Relaxed structures: Cd6SSe5

One point defect at a time was put into Cd6SSe5: Cd vacancy (site 2 of 4); Cd vacancy (site 4 of 4); H interstitial. The perfect cell has 24 atoms. Its lattice was held, and the atoms relaxed.

A neutral Cd vacancy (site 2 of 4) in Cd6SSe5 (Cmmm), 24-atom cell, relaxed in r2SCAN:
{"group": "C2/m", "cell": {"a": 11.299, "b": 11.299, "c": 8.931, "beta": 108.44}, "sites": [["Cd", "2b", 0, 0.5, 0], ["Cd", "4e", 0.25, 0.25, 0], ["Cd", "4i", 0.1683, 0, 0.6792], ["Cd", "4i", 0.1743, 0.5, 0.6855], ["Cd", "8j", 0.0821, 0.2484, 0.3301], ["S", "4i", 0.2358, 0.5, 0.0063], ["Se", "4g", 0, 0.2542, 0], ["Se", "4i", 0.0828, 0.5, 0.3437], ["Se", "4i", 0.0895, 0, 0.3524], ["Se", "8j", 0.1677, 0.2525, 0.6692]]}

A neutral Cd vacancy (site 2 of 4) in Cd6SSe5 (Cmmm), 24-atom cell, relaxed in PBEsol:
{"group": "C2/m", "cell": {"a": 11.177, "b": 11.181, "c": 8.846, "beta": 108.41}, "sites": [["Cd", "2b", 0, 0.5, 0], ["Cd", "4e", 0.25, 0.25, 0], ["Cd", "4i", 0.1688, 0, 0.6806], ["Cd", "4i", 0.1744, 0.5, 0.6858], ["Cd", "8j", 0.082, 0.2486, 0.3303], ["S", "4i", 0.2362, 0.5, 0.0075], ["Se", "4g", 0, 0.2535, 0], ["Se", "4i", 0.082, 0.5, 0.3432], ["Se", "4i", 0.0906, 0, 0.3554], ["Se", "8j", 0.1677, 0.2532, 0.6689]]}

A neutral Cd vacancy (site 4 of 4) in Cd6SSe5 (Cmmm), 24-atom cell, relaxed in r2SCAN:
{"group": "C2/m", "cell": {"a": 11.299, "b": 11.299, "c": 8.931, "beta": 108.44}, "sites": [["Cd", "2b", 0, 0.5, 0], ["Cd", "4e", 0.25, 0.25, 0], ["Cd", "4i", 0.1653, 0, 0.6637], ["Cd", "4i", 0.1698, 0.5, 0.6718], ["Cd", "8j", 0.0783, 0.2476, 0.3146], ["S", "4g", 0, 0.2666, 0], ["Se", "4i", 0.0835, 0.5, 0.3418], ["Se", "4i", 0.0863, 0, 0.3418], ["Se", "4i", 0.2469, 0.5, 0.0058], ["Se", "8j", 0.167, 0.2517, 0.667]]}

A neutral Cd vacancy (site 4 of 4) in Cd6SSe5 (Cmmm), 24-atom cell, relaxed in PBEsol:
{"group": "C2/m", "cell": {"a": 11.177, "b": 11.181, "c": 8.846, "beta": 108.41}, "sites": [["Cd", "2b", 0, 0.5, 0], ["Cd", "4e", 0.25, 0.25, 0], ["Cd", "4i", 0.1656, 0, 0.6637], ["Cd", "4i", 0.1699, 0.5, 0.6724], ["Cd", "8j", 0.0783, 0.2479, 0.315], ["S", "4g", 0, 0.2667, 0], ["Se", "4i", 0.0829, 0.5, 0.3416], ["Se", "4i", 0.0868, 0, 0.3424], ["Se", "4i", 0.2477, 0.5, 0.0073], ["Se", "8j", 0.1668, 0.2521, 0.6658]]}

A neutral H interstitial in Cd6SSe5 (Cmmm), 24-atom cell, relaxed in r2SCAN:
25
Lattice="5.6495 0 5.6497 -5.6495 0 5.6497 2.8247 -8.4723 0" pbc="T T T"
S 2.651 -8.3 2.821
Se 0.066 -5.783 2.825
Cd 2.871 -5.505 2.826
Cd -0.112 -3.061 2.824
Se 2.725 -2.708 2.825
H 0.776 -0.8 2.828
Se 5.59 -8.43 5.591
Cd 8.426 -8.416 5.62
Se -2.846 -5.622 5.624
Cd 5.629 -5.606 5.644
Cd 2.762 -2.783 5.646
Se -0.061 -2.742 5.609
Se -0.057 -8.43 5.707
Cd 2.777 -8.416 5.682
Cd -0.021 -5.606 5.655
Se 2.804 -5.622 5.676
Cd -2.887 -2.784 5.653
Se 5.588 -2.743 5.689
S 2.862 -8.46 8.476
Cd 0.245 -8.348 8.475
Cd 2.838 -5.703 8.475
Se -0.025 -5.573 8.474
Se 2.778 -2.822 8.474
Cd -0.063 -2.731 8.474
Cd 2.706 -0.093 8.475

A neutral H interstitial in Cd6SSe5 (Cmmm), 24-atom cell, relaxed in PBEsol:
25
Lattice="5.5886 0 5.5903 -5.5886 0 5.5903 2.7943 -8.3931 0" pbc="T T T"
S 2.629 -8.221 2.796
Se 0.081 -5.745 2.795
Cd 2.844 -5.456 2.795
Cd -0.122 -3.04 2.795
Se 2.674 -2.671 2.795
H 0.786 -0.833 2.795
Se 5.531 -8.345 5.531
Se -0.058 -8.345 5.65
Cd 2.746 -8.333 5.61
Cd 8.335 -8.333 5.571
Se -2.813 -5.565 5.56
Se 2.775 -5.565 5.621
Cd -0.019 -5.545 5.593
Cd 5.57 -5.545 5.587
Cd -2.866 -2.754 5.594
Cd 2.722 -2.754 5.587
Se -0.07 -2.711 5.554
Se 5.518 -2.711 5.627
S 2.842 -8.386 8.385
Cd 0.242 -8.259 8.385
Cd 2.816 -5.665 8.385
Se -0.025 -5.503 8.385
Se 2.742 -2.811 8.385
Cd -0.076 -2.693 8.385
Cd 2.7 -0.107 8.386
